Relaxed structures: In2Sn3S7

One point defect at a time was put into In2Sn3S7: S vacancy (site 6 of 7); Sn vacancy (site 1 of 3). The perfect cell has 48 atoms. Its lattice was held, and the atoms relaxed.

In2Sn3S7 (P21/m), relaxed in r2SCAN:
{"group": "P2_1/m", "cell": {"a": 11.526, "b": 3.793, "c": 13.232, "beta": 105.65}, "sites": [["In", "2e", 0.0195, 0.75, 0.1248], ["In", "2e", 0.028, 0.25, 0.3904], ["S", "2e", 0.1052, 0.75, 0.8191], ["S", "2e", 0.1168, 0.25, 0.5895], ["S", "2e", 0.1397, 0.25, 0.0604], ["S", "2e", 0.1555, 0.75, 0.3275], ["S", "2e", 0.3805, 0.25, 0.5251], ["S", "2e", 0.3965, 0.25, 0.8735], ["S", "2e", 0.4106, 0.25, 0.266], ["Sn", "2e", 0.3021, 0.75, 0.9848], ["Sn", "2e", 0.3418, 0.75, 0.7203], ["Sn", "2e", 0.3894, 0.75, 0.389]]}

In2Sn3S7 (P21/m), relaxed in PBEsol:
{"group": "P2_1/m", "cell": {"a": 11.323, "b": 3.776, "c": 12.907, "beta": 105.56}, "sites": [["In", "2e", 0.0129, 0.75, 0.1237], ["In", "2e", 0.0271, 0.25, 0.3872], ["S", "2e", 0.1148, 0.75, 0.8195], ["S", "2e", 0.1211, 0.25, 0.5897], ["S", "2e", 0.1419, 0.25, 0.0647], ["S", "2e", 0.1542, 0.75, 0.3259], ["S", "2e", 0.3771, 0.25, 0.5269], ["S", "2e", 0.4017, 0.25, 0.8804], ["S", "2e", 0.4117, 0.25, 0.2603], ["Sn", "2e", 0.315, 0.75, 0.0005], ["Sn", "2e", 0.3311, 0.75, 0.7208], ["Sn", "2e", 0.3913, 0.75, 0.3867]]}

A neutral S vacancy (site 6 of 7) in In2Sn3S7 (P21/m), 48-atom cell, relaxed in r2SCAN:
47
Lattice="0 -7.5869 0 11.526 0 0.0041 -3.574 3.7934 12.74" pbc="T T T"
Sn 4.018 -4.742 0.136
Sn 3.939 -0.948 0.166
S 1.104 -6.694 0.833
S 1.104 -2.79 0.833
S 6.568 -4.742 1.343
In 11.074 -4.742 1.532
S 6.43 -0.948 1.532
In -0.272 -0.948 1.868
S 9.454 -6.677 2.317
S 9.454 -2.807 2.317
S 3.861 -2.857 3.289
S 3.861 0.96 3.289
Sn 7.035 -2.827 3.631
Sn 7.035 0.931 3.631
S 0.496 -4.742 4.048
S 0.512 -0.948 4.263
Sn 3.13 -4.742 4.778
Sn 3.22 -0.948 4.8
In -1.096 -2.887 4.875
In -1.096 0.991 4.875
S 8.572 -4.742 5.25
S 8.57 -0.948 5.217
S 5.406 -4.742 6.187
S 5.46 -0.948 6.197
S 2.456 -2.861 6.964
S 2.456 0.964 6.964
S -0.824 -2.861 7.399
S -0.824 0.964 7.399
In 9.015 -0.948 7.829
In 8.984 -4.742 7.888
Sn 4.867 -2.843 7.855
Sn 4.867 0.947 7.855
S 7.313 -2.831 8.622
S 7.313 0.934 8.622
Sn 1.613 -4.742 8.745
Sn 1.577 -0.948 8.696
S 4.23 -4.742 9.505
S 4.156 -0.948 9.475
S -1.525 -0.948 10.361
S -1.893 2.845 10.466
In 8.363 -2.67 11.141
In 8.363 0.774 11.141
S 1.514 -2.86 11.425
S 1.514 0.963 11.425
S 6.573 -0.948 11.837
Sn 3.938 -2.905 12.561
Sn 3.938 1.009 12.561

A neutral S vacancy (site 6 of 7) in In2Sn3S7 (P21/m), 48-atom cell, relaxed in PBEsol:
47
Lattice="0 -7.5515 0 11.3232 0 0.0241 -3.4889 3.7757 12.4264" pbc="T T T"
Sn 3.664 -0.944 0.095
Sn 3.818 -4.72 0.171
S 1.227 -6.654 0.828
S 1.227 -2.786 0.828
S 6.415 -4.72 1.333
In -0.419 -4.72 1.522
S 6.289 -0.944 1.451
In -0.242 -0.944 1.795
S 9.302 -6.658 2.2
S 9.302 -2.781 2.2
S 3.844 -6.58 3.168
S 3.844 -2.86 3.168
Sn 6.694 -2.809 3.478
Sn 6.694 0.921 3.478
S 0.538 -4.72 3.983
S 0.544 -0.944 4.173
Sn 3.102 -4.72 4.744
In -1.111 -2.86 4.732
In -1.111 0.972 4.732
Sn 3.181 -0.944 4.754
S 8.425 -4.72 5.119
S 8.436 -0.944 5.115
S 5.388 -4.72 6.045
S 5.465 -0.944 6.08
S 2.404 -2.858 6.789
S 2.404 0.97 6.789
S -0.701 -2.851 7.259
S -0.701 0.963 7.259
In 8.9 -0.944 7.637
In 8.881 -4.72 7.671
Sn 4.764 -2.829 7.726
Sn 4.764 0.941 7.726
S 7.237 -2.833 8.462
S 7.237 0.945 8.462
Sn 1.475 -4.72 8.631
Sn 1.438 -0.944 8.665
S 4.079 -0.944 9.377
S 4.157 2.832 9.395
S -1.381 -0.944 10.13
S -1.698 2.832 10.228
In -3.034 -2.665 10.862
In -3.034 0.778 10.862
S 1.451 -2.82 11.057
S 1.451 0.932 11.057
S 6.493 -0.944 11.572
Sn 3.911 -2.86 12.155
Sn 3.911 0.972 12.155

A neutral Sn vacancy (site 1 of 3) in In2Sn3S7 (P21/m), 48-atom cell, relaxed in r2SCAN:
47
Lattice="0 -7.5869 0 11.526 0 0.0041 -3.574 3.7934 12.74" pbc="T T T"
Sn 7.98 -6.619 0.304
Sn 7.98 -2.865 0.304
S 1.4 -6.685 0.731
S 1.4 -2.798 0.731
In -0.127 -4.742 1.585
In -0.188 -0.948 1.581
S 6.525 -0.948 1.648
S 6.477 -4.742 1.668
S 9.717 -6.618 2.343
S 9.717 -2.865 2.343
S 3.834 -2.84 3.329
S 3.834 0.943 3.329
Sn 6.547 -2.86 3.609
Sn 6.547 0.963 3.609
S 0.682 -4.742 4.17
S 0.681 -0.948 4.165
Sn 3.168 -4.742 4.921
Sn 3.177 -0.948 4.913
In -0.969 -2.818 4.998
In -0.969 0.922 4.998
S 8.796 -0.948 5.264
S 8.876 -4.742 5.38
S 5.501 -4.742 6.008
S 5.523 -0.948 5.982
S 2.567 -2.846 6.611
S 2.567 0.949 6.611
S -0.669 -2.74 7.612
S -0.669 0.844 7.612
Sn 4.868 -2.813 7.752
In 8.887 -0.948 7.797
Sn 4.868 0.916 7.752
In 9.103 -4.742 7.882
S 7.32 -2.89 8.568
S 7.32 0.993 8.568
Sn 1.528 -4.742 8.989
S 4.145 -0.948 9.235
S 4.199 -4.742 9.294
Sn 0.468 -0.948 9.577
S -1.881 -0.948 10.368
S -1.811 2.845 10.426
S 1.396 -2.893 10.869
S 1.396 0.996 10.869
In 8.083 -2.889 11.204
In 8.083 0.993 11.204
S 6.569 -0.948 11.978
S 6.446 2.845 11.997
Sn -0.098 2.845 12.425

A neutral Sn vacancy (site 1 of 3) in In2Sn3S7 (P21/m), 48-atom cell, relaxed in PBEsol:
47
Lattice="0 -7.5515 0 11.3232 0 0.0241 -3.4889 3.7757 12.4264" pbc="T T T"
Sn 7.772 -6.588 0.13
Sn 7.772 -2.851 0.13
S 1.348 -6.643 0.789
S 1.348 -2.796 0.789
In -0.269 -0.944 1.549
S 6.381 -0.944 1.54
In -0.234 -4.72 1.555
S 6.339 -4.72 1.575
S 9.415 -6.597 2.307
S 9.415 -2.843 2.307
S 3.815 -2.814 3.172
S 3.815 0.926 3.172
Sn 6.599 -2.848 3.508
Sn 6.599 0.96 3.508
S 0.65 -4.72 4.054
S 0.65 -0.944 4.062
Sn 3.156 -4.72 4.736
Sn 3.149 -0.944 4.748
In -0.958 -2.818 4.869
In -0.958 0.93 4.869
S 8.632 -4.72 5.206
S 8.601 -0.944 5.177
S 5.467 -4.72 5.831
S 5.468 -0.944 5.841
S 2.491 -2.856 6.448
S 2.491 0.968 6.448
S -0.606 -2.791 7.43
S -0.606 0.903 7.43
Sn 4.764 -2.808 7.569
Sn 4.764 0.92 7.569
In 8.925 -4.72 7.705
In 8.829 -0.944 7.702
S 7.201 -2.857 8.404
S 7.201 0.969 8.404
Sn 1.438 -4.72 8.833
S 4.112 -4.72 9.122
S 3.925 -0.944 9.056
Sn 0.729 -0.944 9.37
S -1.712 -0.944 10.171
S -1.664 2.832 10.2
S 1.479 -2.939 10.748
S 1.479 1.051 10.748
In 8.022 -2.869 10.954
In 8.022 0.981 10.954
S 6.414 -0.944 11.658
S 6.319 2.832 11.683
Sn -0.045 2.832 12.342
